Relaxed structures: Pt3Pd3GeSi2

One point defect at a time was put into Pt3Pd3GeSi2: Si vacancy; Si-on-Pd antisite. The perfect cell has 27 atoms. Its lattice was held, and the atoms relaxed.

Pt3Pd3GeSi2 (P31m), relaxed in PBE (Quantum ESPRESSO):
{"group": "P31m", "cell": {"a": 6.496, "c": 3.727}, "sites": [["Ge", "1a", 0, 0, 0.5002], ["Pd", "3c", 0, 0.3973, 0.5001], ["Pt", "3c", 0, 0.7249, 0.0002], ["Si", "2b", "1/3", "2/3", 0.9994]]}

A neutral Si vacancy in Pt3Pd3GeSi2 (P31m), 27-atom cell, relaxed in PBE (Quantum ESPRESSO):
{"group": "R3", "cell": {"a": 11.251, "c": 11.181}, "sites": [["Ge", "9b", 0.0018, 0.3375, 0.1672], ["Pd", "9b", 0.1858, 0.7316, 0.5008], ["Pd", "9b", 0.1937, 0.1235, 0.1667], ["Pd", "9b", 0.1982, 0.1341, 0.4999], ["Pt", "9b", 0.0834, 0.235, 0.67], ["Pt", "9b", 0.0893, 0.5172, 0.998], ["Pt", "9b", 0.0903, 0.5186, 0.6666], ["Si", "3a", 0, 0, 0.3403], ["Si", "3a", 0, 0, 0.9887], ["Si", "9b", 0.0042, 0.6619, 0.3322]]}

A neutral Si-on-Pd antisite in Pt3Pd3GeSi2 (P31m), 27-atom cell, relaxed in PBE (Quantum ESPRESSO):
27
Lattice="3.2479 5.6256 -3.7272 3.2479 -5.6256 -3.7272 -6.4958 0 -3.7272" pbc="T T T"
Ge -0.517 -0.895 -8.717
Pt 1.734 0.118 -7.71
Pt -0.765 1.561 -7.71
Si 3.286 -1.759 -7.501
Si -3.166 1.966 -7.501
Pt -1.181 -2.045 -6.566
Si -2.332 -4.04 -5.783
Ge 0.097 0.169 -5.678
Pd 3.791 0.205 -5.721
Pd 1.371 2.374 -5.663
Pd -1.718 3.385 -5.721
Pd 1.585 -2.02 -5.638
Pd -2.542 0.363 -5.638
Pt -0.842 -1.458 -3.908
Si 0.025 -3.652 -3.796
Si -3.175 -1.804 -3.796
Pt 2.366 -4.114 -3.749
Si 3.109 -1.809 -3.693
Pt -4.746 -0.008 -3.749
Pt 1.801 0.15 -3.704
Pt -0.771 1.634 -3.704
Si -3.121 1.788 -3.693
Pt 2.395 4.148 -3.648
Pd 1.214 -2.218 -1.952
Pd -2.528 -0.057 -1.952
Ge 0.015 0.026 -1.883
Pd 1.365 2.365 -1.677
